Monoclinic Pb2Zn2SSe3 from first principles

The starting structure is that of PbSe (Fm-3m), with 1/4 of the Se replaced by S and 1/2 of the Pb replaced by Zn in one ordered arrangement.

Method
The geometry is from PBEsol (GPAW, 550 eV cutoff) under symmetry constraints. Single-point runs followed with the hybrid B3PW91 (VASP). Values from the machine-learned potential MACE-MPA-0 follow a separate relaxation.

Computing times, on virtual CPUs of a shared Intel Xeon server
Method | k-points | One run
PBEsol (GPAW) | 7×7×4 | 3.8 min on 4 CPUs
SCAN+rVV10 (VASP) | 7×7×4 | not given
B3PW91 (VASP) | 4×4×2 | not given
MACE-MPA-0 | n/a | under 1 s on 1 CPU
One run is the wall time to compute the 8-atom cell from scratch, at fixed geometry with those k-points, plus any analysis of its bands, orbitals and charges, which differs between methods.

A machine-learned potential finds that this structure, once disturbed, distorts and gains at least 82 meV per atom. Spin-orbit coupling is left out of the properties listed below, though the crystal holds Pb. The formation energy's elemental references include the S8 molecule. B3PW91 is Becke's global hybrid of three parameters, with PW91 correlation.

Structure
data_Pb2Zn2SSe3
_symmetry_space_group_name_H-M 'Cm'
_symmetry_Int_Tables_number 8
_cell_length_a 13.635
_cell_length_b 3.827
_cell_length_c 7.106
_cell_angle_alpha 90
_cell_angle_beta 95.75
_cell_angle_gamma 90
loop_
_atom_site_label
_atom_site_fract_x
_atom_site_fract_y
_atom_site_fract_z
S1 0.5927 0 0.8732
Zn1 0.0189 0 0.0319
Zn2 0.5173 0 0.5551
Se1 0.3866 0 0.0829
Se2 0.094 0 0.3737
Se3 0.8832 0 0.5885
Pb1 0.7561 0 0.2453
Pb2 0.2513 0 0.7494

Properties
Method | Band gap (eV) | Formation energy (eV/atom) | Volume per atom (Å³)
PBEsol | 0.00 | −0.461 | 23.06
B3PW91 | 0.80 | n/a | n/a
MACE-MPA-0 | n/a | −0.477 | 24.47

It has no band gap in PBEsol. r2SCAN in the program VASP has no result, as its relaxation didn't settle in 14 steps. r2SCAN in the program GPAW has no result, as it relaxes the crystal to another structure.

Stability
At 0 K, MACE-MPA-0 finds it unstable against strain.